Crystal record: P2S5 (Fdd2)

P2S5 was modelled from P2O5 (Fdd2) by replacing O by S.

We optimised the atoms and lattice with plane-wave PBEsol in Quantum ESPRESSO, keeping the symmetry. We then ran the hybrid HSE06 (VASP) and r2SCAN (VASP) on the result. For comparison we relaxed it with the machine-learned potential MACE-MPA-0.

Computing times, on virtual CPUs of a shared server
Method | k-points | One run
PBEsol (Quantum ESPRESSO) | 4×4×4 | 2.5 min on 4 CPUs
r2SCAN (VASP) | 4×4×4 | not given
HSE06 (VASP) | 2×2×2 | not given
MACE-MPA-0 | n/a | under 1 s on 1 CPU
One run is the wall time to compute the 14-atom cell from scratch, at fixed geometry with those k-points, plus any analysis of its bands, orbitals and charges, which differs between methods.

A machine-learned potential finds that this structure, once disturbed, distorts and gains at least 22 meV per atom. The HSE06 k-mesh misses a band edge, which was reached by a step of 0.28 eV along the PBEsol bands. The formation energy's elemental references include orthorhombic P and the S8 molecule. In PBEsol, the conduction edge lies off the points of symmetry and was only roughly located, which at times puts the electron mass 10% or more off.

data_P2S5
_symmetry_space_group_name_H-M 'Fdd2'
_symmetry_Int_Tables_number 43
_cell_length_a 9.666
_cell_length_b 21.108
_cell_length_c 6.735
_cell_angle_alpha 90
_cell_angle_beta 90
_cell_angle_gamma 90
loop_
_atom_site_label
_atom_site_fract_x
_atom_site_fract_y
_atom_site_fract_z
S1 0.3425 0.06 0.1628
S2 0 0 0.2303
S3 0.055 0.1551 0.386
P1 0.1703 0.1737 0.6581

P has 4 S at 1.91 to 2.18 Å.

At 0 K, MACE-MPA-0 finds it unstable, with imaginary vibration at the zone centre (down to 36i cm⁻¹).

Property | Method and value
Band gap (eV) | PBEsol gives 1.43, HSE06 gives 2.51, r2SCAN gives 1.79
Formation energy (eV/atom) | PBEsol gives −0.080, MACE-MPA-0 gives −0.053
Volume per atom (Å³) | PBEsol gives 24.54, MACE-MPA-0 gives 28.13
Harmonic-mean electron mass (m_e) | PBEsol gives 0.632

In PBEsol the gap is indirect; the valence edge is mainly S p; the conduction edge is mainly S p and P s.